Relaxed structures: BaCd2P2

In BaCd2P2, every Cd atom was replaced by Mg, Zn, Hg or Pb. Each began in the structure of BaCd2P2, and the atoms and the lattice relaxed within its symmetry.

BaHg2P2 (P-3m1), relaxed in LDA (GPAW):
{"group": "P-3m1", "cell": {"a": 4.362, "c": 7.383}, "sites": [["Ba", "1a", 0, 0, 0], ["Hg", "2d", "1/3", "2/3", 0.649], ["P", "2d", "1/3", "2/3", 0.2674]]}

BaPb2P2 (P-3m1), relaxed in LDA (GPAW):
{"group": "P-3m1", "cell": {"a": 4.155, "c": 9.705}, "sites": [["Ba", "1a", 0, 0, 0], ["P", "2d", "1/3", "2/3", 0.2084], ["Pb", "2d", "1/3", "2/3", 0.6501]]}

BaPb2P2 (P-3m1), relaxed in r2SCAN (VASP):
{"group": "P-3m1", "cell": {"a": 4.234, "c": 10.173}, "sites": [["Ba", "1a", 0, 0, 0], ["P", "2d", "1/3", "2/3", 0.2039], ["Pb", "2d", "1/3", "2/3", 0.6598]]}

BaMg2P2 (P-3m1), held on the lattice of BaCd2P2, relaxed in LDA (GPAW):
{"group": "P-3m1", "cell": {"a": 4.324, "c": 7.407}, "sites": [["Ba", "1a", 0, 0, 0], ["Mg", "2d", "1/3", "2/3", 0.6244], ["P", "2d", "1/3", "2/3", 0.2741]]}
